Relaxed structures: BaClBr

In BaClBr, every Ba atom was replaced by Ca or Sr. Each began in the structure of BaClBr, and the atoms and the lattice relaxed within its symmetry.

BaClBr (R-3m), relaxed in HSE06 (our DFT code):
{"group": "R-3m", "cell": {"a": 5.323, "c": 26.27}, "sites": [["Ba", "6c", 0, 0, 0.2457], ["Br", "6c", 0, 0, 0.3761], ["Cl", "6c", 0, 0, 0.1265]]}

BaClBr (R-3m), relaxed in PBEsol (our DFT code):
{"group": "R-3m", "cell": {"a": 5.233, "c": 25.813}, "sites": [["Ba", "6c", 0, 0, 0.2457], ["Br", "6c", 0, 0, 0.3756], ["Cl", "6c", 0, 0, 0.1261]]}

BaClBr (R-3m), relaxed in r2SCAN (our DFT code):
{"group": "R-3m", "cell": {"a": 5.32, "c": 26.238}, "sites": [["Ba", "6c", 0, 0, 0.2457], ["Br", "6c", 0, 0, 0.376], ["Cl", "6c", 0, 0, 0.1264]]}

BaClBr (R-3m), relaxed in LDA (GPAW):
{"group": "R-3m", "cell": {"a": 5.173, "c": 25.514}, "sites": [["Ba", "6c", 0, 0, 0.2457], ["Br", "6c", 0, 0, 0.3753], ["Cl", "6c", 0, 0, 0.1258]]}

BaClBr (R-3m), relaxed in optB88-vdW (SIESTA):
{"group": "R-3m", "cell": {"a": 5.299, "c": 26.193}, "sites": [["Ba", "6c", 0, 0, 0.2457], ["Br", "6c", 0, 0, 0.3755], ["Cl", "6c", 0, 0, 0.1261]]}

SrClBr (R-3m), relaxed in HSE06 (our DFT code):
{"group": "R-3m", "cell": {"a": 5.073, "c": 25.383}, "sites": [["Br", "6c", 0, 0, 0.3769], ["Cl", "6c", 0, 0, 0.1275], ["Sr", "6c", 0, 0, 0.2446]]}

SrClBr (R-3m), relaxed in PBEsol (our DFT code):
{"group": "R-3m", "cell": {"a": 5.004, "c": 24.925}, "sites": [["Br", "6c", 0, 0, 0.3764], ["Cl", "6c", 0, 0, 0.127], ["Sr", "6c", 0, 0, 0.2448]]}

SrClBr (R-3m), relaxed in LDA (GPAW):
{"group": "R-3m", "cell": {"a": 4.933, "c": 24.506}, "sites": [["Br", "6c", 0, 0, 0.3761], ["Cl", "6c", 0, 0, 0.1267], ["Sr", "6c", 0, 0, 0.245]]}

SrClBr (R-3m), relaxed in optB88-vdW (SIESTA):
{"group": "R-3m", "cell": {"a": 5.063, "c": 25.233}, "sites": [["Br", "6c", 0, 0, 0.3763], ["Cl", "6c", 0, 0, 0.127], ["Sr", "6c", 0, 0, 0.2449]]}

SrClBr (R-3m), held on the lattice of BaClBr, relaxed in HSE06 (our DFT code):
{"group": "R-3m", "cell": {"a": 5.324, "c": 26.269}, "sites": [["Br", "6c", 0, 0, 0.3805], ["Cl", "6c", 0, 0, 0.1289], ["Sr", "6c", 0, 0, 0.2425]]}

SrClBr (R-3m), held on the lattice of BaClBr, relaxed in PBEsol (our DFT code):
{"group": "R-3m", "cell": {"a": 5.233, "c": 25.813}, "sites": [["Br", "6c", 0, 0, 0.3791], ["Cl", "6c", 0, 0, 0.1282], ["Sr", "6c", 0, 0, 0.2433]]}

SrClBr (R-3m), held on the lattice of BaClBr, relaxed in r2SCAN (our DFT code):
{"group": "R-3m", "cell": {"a": 5.32, "c": 26.237}, "sites": [["Br", "6c", 0, 0, 0.3799], ["Cl", "6c", 0, 0, 0.1286], ["Sr", "6c", 0, 0, 0.243]]}

SrClBr (R-3m), held on the lattice of BaClBr, relaxed in optB88-vdW (SIESTA):
{"group": "R-3m", "cell": {"a": 5.299, "c": 26.193}, "sites": [["Br", "6c", 0, 0, 0.3784], ["Cl", "6c", 0, 0, 0.1279], ["Sr", "6c", 0, 0, 0.2438]]}
